Relaxed structures: Cs2Al2SO3

In Cs2Al2SO3, every Cs atom was replaced by K, Rb or Tl. Each began in the structure of Cs2Al2SO3, and the atoms and the lattice relaxed within its symmetry.

Cs2Al2SO3 (R-3m), relaxed in PBE (GPAW):
{"group": "R-3m", "cell": {"a": 5.858, "c": 17.061}, "sites": [["Al", "6c", 0, 0, 0.1388], ["Cs", "6c", 0, 0, 0.3907], ["O", "9d", 0, 0.5, 0.5], ["S", "3a", 0, 0, 0]]}

Cs2Al2SO3 (R-3m), relaxed in LDA (Quantum ESPRESSO):
{"group": "R-3m", "cell": {"a": 5.728, "c": 16.591}, "sites": [["Al", "6c", 0, 0, 0.3617], ["Cs", "6c", 0, 0, 0.1082], ["O", "9e", 0, 0.5, 0], ["S", "3b", 0, 0, 0.5]]}

Tl2Al2SO3 (R-3m), unstable to distortion according to a learned potential, relaxed in LDA (Quantum ESPRESSO):
{"group": "R-3m", "cell": {"a": 5.621, "c": 16.572}, "sites": [["Al", "6c", 0, 0, 0.1378], ["O", "9d", 0, 0.5, 0.5], ["S", "3a", 0, 0, 0], ["Tl", "6c", 0, 0, 0.3994]]}

Tl2Al2SO3 (R-3m), held on the lattice of Cs2Al2SO3, relaxed in PBE (GPAW):
{"group": "R-3m", "cell": {"a": 5.858, "c": 17.061}, "sites": [["Al", "6c", 0, 0, 0.1401], ["O", "9d", 0, 0.5, 0.5], ["S", "3a", 0, 0, 0], ["Tl", "6c", 0, 0, 0.3948]]}
